Crystal record: Cd4HgS2Te3 (Cm)

The starting structure is that of CdTe (F-43m), with 1/5 of the Cd replaced by Hg and 2/5 of the Te replaced by S in one ordered arrangement.

Structure relaxed by PBE in the program VASP. Also run on that structure: rSCAN (VASP). Relaxed separately: the machine-learned potential MACE-MPA-0.

Computing times, on virtual CPUs of a shared server
Method | k-points | One run
PBE (VASP) | 6×6×6 | 2.1 min on 6 CPUs
rSCAN (VASP) | 6×6×6 | 4.7 min on 8 CPUs
MACE-MPA-0 | n/a | under 1 s on 1 CPU
One run is the wall time to compute the 10-atom cell from scratch, at fixed geometry with those k-points, plus any analysis of its bands, orbitals and charges, which differs between methods.

Spin-orbit coupling is left out of the properties listed below, though the crystal holds Hg and Te. The formation energy's elemental references include the S8 molecule.

{"space_group": "Cm (No. 8)", "abc_angstrom": [14.919, 4.503, 10.997], "angles": [90, 119.99, 90], "sites": [["S", "2a", 0.4051, 0, 0.865], ["S", "2a", 0.9954, 0, 0.2367], ["Cd", "2a", 0.9902, 0, 0.9985], ["Cd", "2a", 0.2133, 0, 0.7986], ["Cd", "2a", 0.8129, 0, 0.2048], ["Cd", "2a", 0.4009, 0, 0.6284], ["Te", "2a", 0.8001, 0, 0.4557], ["Te", "2a", 0.5978, 0, 0.6415], ["Te", "2a", 0.198, 0, 0.047], ["Hg", "2a", 0.5862, 0, 0.3737]]}

Property | PBE | MACE-MPA-0 | rSCAN
Band gap (eV) | 0.11 | n/a | 0.46
Formation energy (eV/atom) | −0.424 | −0.451 | n/a
Volume per atom (Å³) | 31.99 | 32.28 | n/a
Bulk modulus (GPa) | n/a | 38 | n/a

The PBE gap is so narrow that the bands may be crossed or inverted.

At 0 K, MACE-MPA-0 finds no imaginary vibration in a supercell of 40 atoms.